Relaxed structures: Si6CGe5

In Si6CGe5, one Si atom in 12 (next to 1 C) was replaced by Al or Ga. All runs used one cell of 24 atoms, in which the atoms and the lattice relaxed.

Si6CGe5 (C222), relaxed in r2SCAN:
{"group": "C222", "cell": {"a": 5.349, "b": 15.939, "c": 5.35}, "sites": [["C", "2a", 0, 0, 0], ["Ge", "2c", 0, 0.5, 0.5], ["Ge", "4g", 0, 0.3356, 0], ["Ge", "4h", 0, 0.1574, 0.5], ["Si", "4k", 0.25, 0.25, 0.731], ["Si", "8l", 0.218, 0.0722, 0.214]]}

Si6CGe5 (C222), relaxed in r2SCAN+rVV10:
{"group": "C222", "cell": {"a": 5.337, "b": 15.901, "c": 5.339}, "sites": [["C", "2a", 0, 0, 0], ["Ge", "2c", 0, 0.5, 0.5], ["Ge", "4g", 0, 0.3355, 0], ["Ge", "4h", 0, 0.1572, 0.5], ["Si", "4k", 0.25, 0.25, 0.7307], ["Si", "8l", 0.218, 0.0722, 0.2138]]}

Si6CGe5 (C222), relaxed in HSE06:
{"group": "C222", "cell": {"a": 5.345, "b": 15.967, "c": 5.346}, "sites": [["C", "2d", 0, 0, 0.5], ["Ge", "2b", 0, 0.5, 0], ["Ge", "4g", 0, 0.1571, 0], ["Ge", "4h", 0, 0.3356, 0.5], ["Si", "4k", 0.25, 0.25, 0.2304], ["Si", "8l", 0.2172, 0.0719, 0.7128]]}

Al substituting for Si (next to 1 C) in Si6CGe5 (C222), 1 in 12, relaxed in r2SCAN:
24
Lattice="5.3727 -0.0262 5.4082 -5.2841 0.0109 5.3196 2.6917 -8.0523 0.0336" pbc="T T T"
C 0.067 -0.076 0.062
Si 1.347 -4.028 1.469
Ge 2.704 -5.526 2.694
Ge 0.028 -2.537 2.722
Ge -2.64 0.004 2.662
Si -1.282 -4.066 3.927
Si 4.013 -4.024 3.955
Si 1.564 -6.892 4.238
Si 1.197 -1.139 4.216
Ge -2.587 -2.66 5.342
C 2.738 -8.04 5.393
Ge 0.05 -5.43 5.371
Ge 5.365 -5.344 5.404
Ge 2.703 -2.606 5.366
Si -1.422 -6.937 6.515
Si -1.111 -1.162 6.501
Si 3.898 -6.911 6.552
Si 4.25 -1.213 6.572
Si 1.384 -4.011 6.777
Ge 0.079 -8.018 8.015
Ge 2.72 -5.461 8.026
Ge 0.072 -2.52 8.046
Si 1.268 -1.21 9.616
Al 1.628 -6.985 9.652

Al substituting for Si (next to 1 C) in Si6CGe5 (C222), 1 in 12, relaxed in PBEsol:
24
Lattice="5.3636 -0.0279 5.4136 -5.2672 0.0164 5.317 2.6906 -8.0301 0.0328" pbc="T T T"
C 0.074 -0.084 0.067
Si 1.343 -4.013 1.482
Ge 2.7 -5.523 2.69
Ge 0.031 -2.516 2.734
Ge -2.63 0.009 2.66
Si -1.28 -4.065 3.913
Si 4.005 -4.012 3.941
Si 1.575 -6.879 4.249
Si 1.197 -1.124 4.23
Ge -2.569 -2.657 5.341
C 2.745 -8.011 5.392
Ge 0.057 -5.41 5.368
Ge 5.359 -5.318 5.404
Ge 2.704 -2.6 5.366
Si -1.413 -6.919 6.505
Si 3.896 -6.895 6.544
Si -1.095 -1.147 6.488
Si 4.25 -1.21 6.574
Si 1.381 -3.994 6.782
Ge 0.095 -7.982 8.011
Ge 2.708 -5.463 8.021
Ge 0.08 -2.49 8.046
Si 1.275 -1.203 9.629
Al 1.638 -6.971 9.674

Al substituting for Si (next to 1 C) in Si6CGe5 (C222), 1 in 12, relaxed in r2SCAN+rVV10:
24
Lattice="5.3584 -0.026 5.3943 -5.2706 0.0108 5.3064 2.6845 -8.0321 0.0334" pbc="T T T"
C 0.068 -0.078 0.063
Si 1.344 -4.017 1.466
Ge 2.696 -5.514 2.686
Ge 0.028 -2.53 2.716
Ge -2.633 0.004 2.655
Si -1.279 -4.057 3.914
Si 4.001 -4.014 3.942
Si 1.56 -6.875 4.229
Si 1.194 -1.135 4.206
Ge -2.579 -2.656 5.329
C 2.73 -8.019 5.379
Ge 0.049 -5.415 5.358
Ge 5.351 -5.329 5.389
Ge 2.695 -2.601 5.352
Si -1.419 -6.919 6.497
Si 3.889 -6.893 6.534
Si -1.108 -1.158 6.483
Si 4.238 -1.21 6.554
Si 1.379 -4.001 6.762
Ge 0.079 -7.997 7.995
Ge 2.71 -5.452 8.007
Ge 0.071 -2.511 8.025
Al 1.624 -6.968 9.63
Si 1.265 -1.207 9.593

Al substituting for Si (next to 1 C) in Si6CGe5 (C222), 1 in 12, relaxed in HSE06:
24
Lattice="5.3579 -0.0319 5.3985 -5.274 0.0173 5.3145 2.6944 -8.0892 0.0317" pbc="T T T"
C 0.074 -0.085 0.065
Si 1.349 -4.04 1.478
Ge 2.701 -5.56 2.685
Ge 0.028 -2.545 2.721
Ge -2.633 0.005 2.66
Si -1.276 -4.084 3.92
Si 4 -4.039 3.942
Si 1.572 -6.925 4.24
Si 1.189 -1.136 4.216
Ge -2.581 -2.676 5.334
C 2.738 -8.079 5.38
Ge 0.058 -5.454 5.362
Ge 5.357 -5.363 5.394
Ge 2.696 -2.618 5.355
Si -1.417 -6.961 6.5
Si 3.89 -6.956 6.535
Si -1.107 -1.161 6.485
Si 4.242 -1.217 6.56
Si 1.379 -4.019 6.769
Ge 0.085 -8.053 7.998
Ge 2.715 -5.489 8
Ge 0.071 -2.526 8.033
Si 1.262 -1.213 9.61
Al 1.632 -7.027 9.653

Ga substituting for Si (next to 1 C) in Si6CGe5 (C222), 1 in 12, relaxed in r2SCAN:
24
Lattice="5.3683 -0.0225 5.3969 -5.2888 0.008 5.3174 2.6869 -8.0502 0.0308" pbc="T T T"
C 0.067 -0.075 0.062
Si 1.349 -4.025 1.465
Ge 2.7 -5.526 2.69
Ge 0.023 -2.539 2.714
Ge -2.641 0.001 2.662
Si -1.283 -4.062 3.923
Si 4.009 -4.022 3.948
Si 1.557 -6.89 4.233
Si 1.192 -1.142 4.209
Ge -2.595 -2.66 5.335
C 2.728 -8.042 5.385
Ge 0.044 -5.43 5.368
Ge 5.357 -5.347 5.4
Ge 2.698 -2.607 5.36
Si -1.433 -6.933 6.506
Si 3.89 -6.913 6.541
Si -1.116 -1.163 6.495
Si 4.242 -1.203 6.554
Si 1.379 -4.011 6.772
Ge 0.066 -8.031 8.011
Ge 2.722 -5.464 8.017
Ge 0.064 -2.523 8.038
Ga 1.593 -6.953 9.611
Si 1.255 -1.202 9.601

Ga substituting for Si (next to 1 C) in Si6CGe5 (C222), 1 in 12, relaxed in PBEsol:
24
Lattice="5.3659 -0.0228 5.4017 -5.2695 0.0105 5.3052 2.6836 -8.035 0.0333" pbc="T T T"
C 0.067 -0.075 0.062
Si 1.347 -4.018 1.478
Ge 2.699 -5.527 2.689
Ge 0.027 -2.519 2.719
Ge -2.628 0.003 2.658
Si -1.276 -4.062 3.906
Si 4.006 -4.014 3.936
Si 1.569 -6.884 4.243
Si 1.195 -1.131 4.217
Ge -2.576 -2.658 5.329
C 2.736 -8.022 5.384
Ge 0.052 -5.416 5.361
Ge 5.356 -5.325 5.401
Ge 2.702 -2.602 5.358
Si -1.421 -6.926 6.49
Si 3.894 -6.907 6.534
Si -1.097 -1.153 6.477
Si 4.247 -1.2 6.551
Si 1.381 -4.001 6.772
Ge 0.085 -8.007 8.002
Ge 2.72 -5.463 8.011
Ge 0.079 -2.497 8.031
Ga 1.608 -6.95 9.622
Si 1.27 -1.197 9.606

Ga substituting for Si (next to 1 C) in Si6CGe5 (C222), 1 in 12, relaxed in r2SCAN+rVV10:
24
Lattice="5.3556 -0.0223 5.3858 -5.2749 0.0082 5.3051 2.6803 -8.0316 0.0307" pbc="T T T"
C 0.066 -0.075 0.062
Si 1.346 -4.016 1.464
Ge 2.693 -5.515 2.684
Ge 0.023 -2.53 2.708
Ge -2.633 0.002 2.656
Si -1.28 -4.054 3.912
Si 4 -4.013 3.937
Si 1.554 -6.875 4.225
Si 1.19 -1.138 4.201
Ge -2.587 -2.655 5.323
Ge 2.692 -2.603 5.348
C 2.722 -8.022 5.373
Ge 0.045 -5.416 5.356
Ge 5.345 -5.333 5.388
Si -1.428 -6.917 6.49
Si 3.883 -6.897 6.526
Si -1.112 -1.16 6.479
Si 4.232 -1.2 6.539
Si 1.376 -4.002 6.759
Ge 0.068 -8.011 7.993
Ge 2.713 -5.455 8.001
Ge 0.065 -2.513 8.02
Ga 1.59 -6.937 9.593
Si 1.254 -1.199 9.581

Ga substituting for Si (next to 1 C) in Si6CGe5 (C222), 1 in 12, relaxed in HSE06:
24
Lattice="5.3649 -0.0289 5.4059 -5.2726 0.0145 5.3134 2.6916 -8.0759 0.0338" pbc="T T T"
C 0.071 -0.081 0.065
Si 1.353 -4.035 1.482
Ge 2.705 -5.55 2.691
Ge 0.027 -2.538 2.721
Ge -2.63 0.002 2.663
Si -1.274 -4.078 3.925
Si 4.006 -4.033 3.947
Si 1.575 -6.916 4.244
Si 1.193 -1.14 4.221
Ge -2.581 -2.669 5.335
C 2.741 -8.066 5.386
Ge 0.059 -5.446 5.367
Ge 5.358 -5.349 5.412
Ge 2.703 -2.614 5.362
Si -1.417 -6.954 6.502
Si 3.896 -6.952 6.544
Si -1.099 -1.165 6.488
Si 4.248 -1.212 6.564
Si 1.383 -4.015 6.773
Ge 0.086 -8.055 8.003
Ge 2.731 -5.474 8.004
Ge 0.079 -2.521 8.041
Ga 1.611 -6.993 9.635
Si 1.266 -1.208 9.616
